Relaxed structures: Ti3TaAl4

In Ti3TaAl4, every Ta atom was replaced by Nb, Mo or W. Each began in the structure of Ti3TaAl4, and the atoms and the lattice relaxed within its symmetry.

Ti3TaAl4 (C2), relaxed in PBEsol (our DFT code):
{"group": "C2", "cell": {"a": 9.396, "b": 5.021, "c": 5.656, "beta": 105.9}, "sites": [["Al", "4c", 0.0083, 0.9749, 0.7374], ["Al", "4c", 0.2435, 0.288, 0.3723], ["Ta", "2b", 0, 0.4884, 0.5], ["Ti", "2a", 0, 0.4154, 0], ["Ti", "4c", 0.2308, 0.7852, 0.1124]]}

Ti3TaAl4 (C2), relaxed in BEEF-vdW (VASP):
{"group": "C2", "cell": {"a": 9.463, "b": 5.062, "c": 5.706, "beta": 105.9}, "sites": [["Al", "4c", 0.0085, 0.9756, 0.7363], ["Al", "4c", 0.2435, 0.2879, 0.3722], ["Ta", "2b", 0, 0.4892, 0.5], ["Ti", "2a", 0, 0.4132, 0], ["Ti", "4c", 0.2295, 0.7853, 0.1125]]}

Ti3NbAl4 (C2), relaxed in PBEsol (our DFT code):
{"group": "C2", "cell": {"a": 9.411, "b": 5.031, "c": 5.648, "beta": 105.75}, "sites": [["Al", "4c", 0.0082, 0.9754, 0.7378], ["Al", "4c", 0.2437, 0.2876, 0.3728], ["Nb", "2b", 0, 0.4898, 0.5], ["Ti", "2a", 0, 0.4161, 0], ["Ti", "4c", 0.2306, 0.7841, 0.1107]]}

Ti3NbAl4 (C2), relaxed in BEEF-vdW (VASP):
{"group": "C2", "cell": {"a": 9.48, "b": 5.071, "c": 5.695, "beta": 105.76}, "sites": [["Al", "4c", 0.0083, 0.9759, 0.7369], ["Al", "4c", 0.2438, 0.2876, 0.3728], ["Nb", "2b", 0, 0.4904, 0.5], ["Ti", "2a", 0, 0.4143, 0], ["Ti", "4c", 0.2294, 0.7842, 0.1109]]}

Ti3MoAl4 (C2), relaxed in PBEsol (our DFT code):
{"group": "C2", "cell": {"a": 9.294, "b": 4.943, "c": 5.617, "beta": 105.27}, "sites": [["Al", "4c", 0.0089, 0.9746, 0.7352], ["Al", "4c", 0.2429, 0.2845, 0.3749], ["Mo", "2b", 0, 0.4886, 0.5], ["Ti", "2a", 0, 0.4182, 0], ["Ti", "4c", 0.2299, 0.7876, 0.1085]]}

Ti3MoAl4 (C2), relaxed in BEEF-vdW (VASP):
{"group": "C2", "cell": {"a": 9.366, "b": 4.986, "c": 5.668, "beta": 105.34}, "sites": [["Al", "4c", 0.0088, 0.975, 0.7344], ["Al", "4c", 0.2431, 0.2847, 0.3748], ["Mo", "2b", 0, 0.4891, 0.5], ["Ti", "2a", 0, 0.416, 0], ["Ti", "4c", 0.2288, 0.7878, 0.1089]]}

Ti3WAl4 (C2), relaxed in PBEsol (our DFT code):
{"group": "C2", "cell": {"a": 9.281, "b": 4.944, "c": 5.628, "beta": 105.59}, "sites": [["Al", "4c", 0.009, 0.9748, 0.7346], ["Al", "4c", 0.2428, 0.285, 0.3734], ["Ti", "2a", 0, 0.4162, 0], ["Ti", "4c", 0.2298, 0.7886, 0.1111], ["W", "2b", 0, 0.4871, 0.5]]}

Ti3WAl4 (C2), relaxed in BEEF-vdW (VASP):
{"group": "C2", "cell": {"a": 9.346, "b": 4.985, "c": 5.679, "beta": 105.61}, "sites": [["Al", "4c", 0.0091, 0.9755, 0.7336], ["Al", "4c", 0.2428, 0.2849, 0.3733], ["Ti", "2a", 0, 0.4138, 0], ["Ti", "4c", 0.2284, 0.7887, 0.1114], ["W", "2b", 0, 0.488, 0.5]]}
